Relaxed structures: Sc2CoAl3

Films of Sc2CoAl3 with (10-10) faces were cut to different thicknesses. Each has the bulk's composition, and bare surfaces. Indices refer to the conventional cell of the ordered crystal (P63/mmc). The in-plane lattice was held at the bulk's, and all atoms relaxed.

Sc2CoAl3 (P63/mmc), relaxed in PBEsol:
{"group": "P6_3/mmc", "cell": {"a": 5.247, "c": 8.166}, "sites": [["Al", "6h", 0.1641, 0.3282, 0.75], ["Co", "2a", 0, 0, 0], ["Sc", "4f", "1/3", "2/3", 0.0553]]}

The (10-10) surface of Sc2CoAl3 (P63/mmc), 4.5 Å film, relaxed in r2SCAN:
12
Lattice="5.2618 0 0 0 8.2336 0 0 0 16.0291" pbc="T T F"
Al 2.631 2.058 6.336
Sc 0 0.437 6.548
Sc 0 3.68 6.548
Al 1.339 6.175 7.394
Al 3.923 6.175 7.394
Co 2.631 0 8.015
Co 2.631 4.117 8.015
Al 1.339 2.058 8.635
Al 3.923 2.058 8.635
Sc 0 4.554 9.482
Sc 0 7.797 9.482
Al 2.631 6.175 9.693

The (10-10) surface of Sc2CoAl3 (P63/mmc), 4.5 Å film, relaxed in PBEsol:
12
Lattice="5.2466 0 0 0 8.166 0 0 0 16.0291" pbc="T T F"
Al 2.623 2.042 6.359
Sc 0 0.444 6.567
Sc 0 3.639 6.567
Al 1.33 6.125 7.366
Al 3.917 6.125 7.366
Co 2.623 0 8.015
Co 2.623 4.083 8.015
Al 1.33 2.042 8.663
Al 3.917 2.042 8.663
Sc 0 4.527 9.462
Sc 0 7.722 9.462
Al 2.623 6.125 9.67

The (10-10) surface of Sc2CoAl3 (P63/mmc), 9.1 Å film, relaxed in r2SCAN:
24
Lattice="5.2618 0 0 0 8.2336 0 0 0 20.5728" pbc="T T F"
Al 2.631 2.058 6.384
Sc 0 0.477 6.564
Sc 0 3.64 6.564
Al 1.329 6.175 7.282
Al 3.932 6.175 7.282
Co 2.631 4.153 8.099
Co 2.631 8.198 8.099
Al 1.341 2.058 8.675
Al 3.92 2.058 8.675
Al 2.631 6.175 9.534
Sc 0 4.577 9.597
Sc 0 7.773 9.597
Sc 2.631 0.46 10.976
Al 0 2.058 11.039
Sc 2.631 3.656 10.976
Al 1.29 6.175 11.898
Al 3.972 6.175 11.898
Co 0 0.036 12.474
Co 0 4.081 12.474
Al 1.302 2.058 13.29
Al 3.96 2.058 13.29
Sc 2.631 4.594 14.009
Sc 2.631 7.757 14.009
Al 0 6.175 14.189

The (10-10) surface of Sc2CoAl3 (P63/mmc), 9.1 Å film, relaxed in PBEsol:
24
Lattice="5.2466 0 0 0 8.166 0 0 0 20.5728" pbc="T T F"
Al 2.623 2.042 6.4
Sc 0 0.476 6.588
Sc 0 3.607 6.588
Al 1.324 6.125 7.278
Al 3.923 6.125 7.278
Co 2.623 4.117 8.099
Co 2.623 8.132 8.099
Al 1.335 2.042 8.69
Al 3.911 2.042 8.69
Al 2.623 6.125 9.533
Sc 0 4.537 9.6
Sc 0 7.712 9.6
Sc 2.623 0.454 10.973
Al 0 2.042 11.04
Sc 2.623 3.629 10.973
Al 1.288 6.125 11.883
Al 3.959 6.125 11.883
Co 0 0.034 12.474
Co 0 4.049 12.474
Al 1.3 2.042 13.295
Al 3.947 2.042 13.295
Sc 2.623 4.559 13.985
Sc 2.623 7.69 13.985
Al 0 6.125 14.172

The (10-10) surface of Sc2CoAl3 (P63/mmc), 13.6 Å film, relaxed in r2SCAN:
36
Lattice="5.2618 0 0 0 8.2336 0 0 0 25.1165" pbc="T T F"
Al 2.631 2.058 6.382
Sc 0 0.48 6.546
Sc 0 3.636 6.546
Al 1.328 6.175 7.273
Al 3.934 6.175 7.273
Co 2.631 4.145 8.094
Co 2.631 8.206 8.094
Al 1.343 2.058 8.678
Al 3.919 2.058 8.678
Al 2.631 6.175 9.521
Sc 0 4.568 9.551
Sc 0 7.782 9.551
Sc 2.631 0.462 11.016
Sc 2.631 3.655 11.016
Al 0 2.058 11.052
Al 1.295 6.175 11.829
Al 3.967 6.175 11.829
Co 0 0 12.558
Co 0 4.117 12.558
Al 1.295 2.058 13.288
Al 3.967 2.058 13.288
Sc 2.631 4.579 14.101
Al 0 6.175 14.064
Sc 2.631 7.771 14.101
Sc 0 0.452 15.566
Al 2.631 2.058 15.596
Sc 0 3.665 15.566
Al 1.343 6.175 16.439
Al 3.919 6.175 16.439
Co 2.631 0.028 17.022
Co 2.631 4.089 17.022
Al 1.328 2.058 17.844
Al 3.934 2.058 17.844
Sc 0 4.597 18.571
Sc 0 7.753 18.571
Al 2.631 6.175 18.734

The (10-10) surface of Sc2CoAl3 (P63/mmc), 13.6 Å film, relaxed in PBEsol:
36
Lattice="5.2466 0 0 0 8.166 0 0 0 25.1165" pbc="T T F"
Al 2.623 2.042 6.403
Sc 0 0.48 6.577
Sc 0 3.603 6.577
Al 1.322 6.125 7.274
Al 3.924 6.125 7.274
Co 2.623 4.109 8.098
Co 2.623 8.14 8.098
Al 1.337 2.042 8.698
Al 3.91 2.042 8.698
Al 2.623 6.125 9.526
Sc 0 4.53 9.561
Sc 0 7.719 9.561
Sc 2.623 0.455 11.021
Sc 2.623 3.628 11.021
Al 0 2.042 11.056
Al 1.292 6.125 11.828
Al 3.955 6.125 11.828
Co 0 0 12.558
Co 0 4.083 12.558
Al 1.292 2.042 13.289
Al 3.955 2.042 13.289
Sc 2.623 4.538 14.096
Al 0 6.125 14.06
Sc 2.623 7.711 14.096
Sc 0 0.447 15.556
Al 2.623 2.042 15.591
Sc 0 3.636 15.556
Al 1.337 6.125 16.418
Al 3.91 6.125 16.418
Co 2.623 0.026 17.018
Co 2.623 4.057 17.018
Al 1.322 2.042 17.842
Al 3.924 2.042 17.842
Sc 0 4.563 18.539
Sc 0 7.686 18.539
Al 2.623 6.125 18.713
